Hexagonal Nb5Ge from first principles

Nb5Ge was modelled from Ti5Ge (P-62m) by replacing Ti by Nb.

Method
We optimised the atoms and lattice with plane-wave r2SCAN in our DFT code, keeping the symmetry. We then ran the hybrid HSE06 (our DFT code) and RPA@r2SCAN (VASP) on the result. For comparison we relaxed it with PBEsol (our DFT code).

Computing times, on virtual CPUs of a shared AMD EPYC server
Method | k-points | One run
r2SCAN (our DFT code) | 9×9×8 | 47 s on 1 CPU
r2SCAN (GPAW) | 9×9×8 | not given
PBEsol (our DFT code) | 9×9×8 | 37 s on 1 CPU
OFR2 (VASP) | 9×9×8 | not given
r2SCAN+rVV10 (our DFT code) | 9×9×8 | 33 s on 1 CPU
HISS (our DFT code) | 7×7×7 | 86 s on 4 CPUs
HSE06 (our DFT code) | 7×7×7 | 76 s on 4 CPUs
RPA@r2SCAN (VASP) | n/a | not given
One run is the wall time to compute the 6-atom cell from scratch, at fixed geometry with those k-points, plus any analysis of its bands, orbitals and charges, which differs between methods. The RPA's time for a cell covers about twenty starts of its program, on the primitive cell and several k-meshes, which count as one run.

A machine-learned potential finds that this structure, once disturbed, distorts and gains at least 135 meV per atom. The RPA's numerical error is about 5 meV per atom in a crystal with a clear gap and 15 in one without, or at times three times that, so it doesn't resolve smaller differences. HSE06 tends to make a metal's bands too wide and its moments too large, so a GGA is often nearer to measurement. The density of states is a broadened average over interpolated bands, and can be 20% or more from the value at the Fermi level itself.

Structure
The crystal is hexagonal (P-62m). Its primitive cell in POSCAR format:
Nb5Ge
1.0
4.9971 0 0
-2.4986 4.3276 0
0 0 4.9322
Nb Ge
5 1
Direct
0.3333 0.6667 0
0.6667 0.3333 0
0.3299 0 0.5
0.6701 0.6701 0.5
0 0.3299 0.5
0 0 0

Properties
Property | Method and value
Formation energy (eV/atom) | r2SCAN gives 0.066, PBEsol gives 0.055, RPA@r2SCAN gives 0.045
Volume per atom (Å³) | r2SCAN gives 17.78, PBEsol gives 17.32
Density of states at E_F (states/eV per atom) | r2SCAN gives 0.84, HSE06 gives 0.63, PBEsol gives 0.92

It has no band gap in r2SCAN, and the states at the Fermi level are mainly Nb d. It has none in HISS or HSE06 either.

Stability
At 0 K, PBEsol finds a vibration that is very soft or unstable. In r2SCAN it is unstable against its elements.